Computed properties of Rb2CuBr3Cl (Amm2)

This crystal was derived from Rb2AgBr3Cl (Amm2) by replacing Ag by Cu.

Method
Structure relaxed by r2SCAN in our DFT code. Relaxed separately: the hybrid HSE06 (our DFT code) and PBEsol (our DFT code).

Computing times, on virtual CPUs of a shared AMD EPYC server
Method | k-points | One run
r2SCAN (our DFT code) | 8×5×5 | 2.6 min on 1 CPU
PBEsol (our DFT code) | 8×5×5 | 1.7 min on 1 CPU
MS-B86bl (VASP) | 8×5×5 | not given
r2SCAN+rVV10 (our DFT code) | 8×5×5 | 57 s on 2 CPUs
HSE06 (our DFT code) | 8×5×5 | 82 s on 8 CPUs
PBEsol+DMFT (w2dynamics) | 8×4×4 | not given
One run is the wall time to compute the 7-atom cell from scratch, at fixed geometry with those k-points, plus any analysis of its bands, orbitals and charges, which differs between methods. DMFT's k-points and times are for primitive cells, which can have fewer atoms, and one run covers its bands and all the iterations of its loop.

The formation energy's elemental references include the Br2 molecule. Bulk Rb2CuBr3Cl was computed with parallel spins. At its relaxed geometry under PBEsol, the lower of two antiparallel starts ends about 30 meV per magnetic atom lower, so the moment, gap and stability given are not the ground state's.

Properties
Property | r2SCAN | HSE06 | PBEsol
Band gap (eV) | 0.62 | 1.98 | 0.00
Formation energy (eV/atom) | −1.483 | −1.395 | −1.289
Spin moment per atom (μB) | 0.14 | 0.14 | 0.13
Volume per atom (Å³) | 36.49 | 37.82 | 35.14
Bulk modulus (GPa) | n/a | n/a | 10
Shear modulus (GPa) | n/a | n/a | 7

In r2SCAN the valence edge is mainly Br p and Cu d; the conduction edge is mainly Cu d and Br p. Dynamical mean-field theory (PBEsol+DMFT in w2dynamics; U = 9.4 eV and J = 0.98 eV on Cu d; a static U of 3 eV on Br p and 4 eV on Cl p) describes the paramagnet at 600 K. Such results depend on U and J, and some true Mott insulators stay metals. The paramagnet is a Fermi liquid. It has a mass enhancement of 1.0 and no large unscreened d moment.

Stability
At 0 K, r2SCAN finds no imaginary vibration at the zone centre.

Structure
The crystal is orthorhombic (Amm2). Its primitive cell in JSON:
{"lattice_angstrom": [[4.4297, 0.0, 0.0], [0.0, 5.2582, 5.4824], [0.0, -5.2582, 5.4824]], "species": ["Cl", "Br", "Br", "Br", "Rb", "Rb", "Cu"], "fractional": [[0.5, 0.9576, 0.9576], [0.5, 0.5294, 0.5294], [0.5, 0.5176, 0.9818], [0.5, 0.9818, 0.5176], [0.0, 0.7598, 0.2402], [0.0, 0.2402, 0.7598], [0.5, 0.7496, 0.7496]]}